Relaxed structures: Cs3Sb

In Cs3Sb at 2 GPa, every Sb atom was replaced by As or Bi. Each began in the structure of Cs3Sb, and the atoms and the lattice relaxed at 2 GPa within its symmetry.

Cs3Sb (Fm-3m), at 2 GPa, relaxed in LDA:
{"group": "Fm-3m", "cell": {"a": 8.515}, "sites": [["Cs", "4b", 0, 0, 0.5], ["Cs", "8c", 0.25, 0.25, 0.25], ["Sb", "4a", 0, 0, 0]]}

Cs3Sb (Fm-3m), at 2 GPa, relaxed in r2SCAN+D3(BJ)-ATM:
{"group": "Fm-3m", "cell": {"a": 8.784}, "sites": [["Cs", "4b", 0, 0, 0.5], ["Cs", "8c", 0.25, 0.25, 0.25], ["Sb", "4a", 0, 0, 0]]}

Cs3As (Fm-3m), at 2 GPa, relaxed in LDA:
{"group": "Fm-3m", "cell": {"a": 8.223}, "sites": [["As", "4a", 0, 0, 0], ["Cs", "4b", 0, 0, 0.5], ["Cs", "8c", 0.25, 0.25, 0.25]]}

Cs3As (Fm-3m), at 2 GPa, relaxed in r2SCAN+D3(BJ)-ATM:
{"group": "Fm-3m", "cell": {"a": 8.477}, "sites": [["As", "4a", 0, 0, 0], ["Cs", "4b", 0, 0, 0.5], ["Cs", "8c", 0.25, 0.25, 0.25]]}

Cs3Bi (Fm-3m), at 2 GPa, relaxed in LDA:
{"group": "Fm-3m", "cell": {"a": 8.616}, "sites": [["Bi", "4a", 0, 0, 0], ["Cs", "4b", 0, 0, 0.5], ["Cs", "8c", 0.25, 0.25, 0.25]]}

Cs3Bi (Fm-3m), at 2 GPa, relaxed in r2SCAN+D3(BJ)-ATM:
{"group": "Fm-3m", "cell": {"a": 8.884}, "sites": [["Bi", "4a", 0, 0, 0], ["Cs", "4b", 0, 0, 0.5], ["Cs", "8c", 0.25, 0.25, 0.25]]}
